Monoclinic KBi2NbSe6 from first principles

KBi2NbSe6 was modelled from KLa2NbO6 (C2/m) by replacing La by Bi, then replacing O by Se.

How was it computed?
VASP relaxed the cell in PBEsol, with PBE PAW potentials (K_sv, Se, Nb_sv, Bi_d), a 520 eV cutoff, Gaussian smearing of 0.02 eV. That geometry also served for the hybrid HSE06 (VASP). A copy was also relaxed with the machine-learned potential SevenNet-0.

Computing times, on virtual CPUs of a shared AMD EPYC server
Method | k-points | One run
PBEsol (VASP) | 4×4×2 | 4.5 min on 8 CPUs
r2SCAN (VASP) | 4×4×2 | 7.6 min on 6 CPUs
LC-ωPBE (VASP) | 2×2×1 | 7.3 min on 16 CPUs
HSE06 (VASP) | 2×2×1 | 5.8 min on 16 CPUs
SevenNet-0 | n/a | under 1 s on 1 CPU
One run is the wall time to compute the 20-atom cell from scratch, at fixed geometry with those k-points, plus any analysis of its bands, orbitals and charges, which differs between methods.

A machine-learned potential finds that this structure, once disturbed, distorts and gains at least 23 meV per atom. Spin-orbit coupling is left out of the properties listed below, though the crystal holds Bi.

Where are the atoms?
Monoclinic, C2/m (No. 12), with a = 15.998 Å, b = 7.004 Å, c = 10.995 Å, β = 109.4°
Se 4g (0, 0.236, 0), 4i (0.3224, 0, 0.4946), 8j (0.4585, 0.240, 0.2950), 8j (0.2327, 0.254, 0.1590)
K 4i (0.1276, 0, 0.5134)
Nb 4i (0.3322, 0, 0.2859)
Bi 4i (0.8681, 0, 0.0857), 4i (0.5722, 0, 0.2001)

K has 7 Se at 3.19 to 3.60 Å; Nb has 5 Se at 2.35 to 2.60 Å.

What does the calculation predict?
Property | PBEsol | HSE06 | SevenNet-0
Band gap (eV) | 0.03 | 0.63 | n/a
Formation energy (eV/atom) | −0.526 | n/a | −0.616
Volume per atom (Å³) | 29.04 | n/a | 31.32

The PBEsol gap is so narrow that the bands may be crossed or inverted.

What is known of its stability?
At 0 K, SevenNet-0 finds a vibration that is very soft or unstable.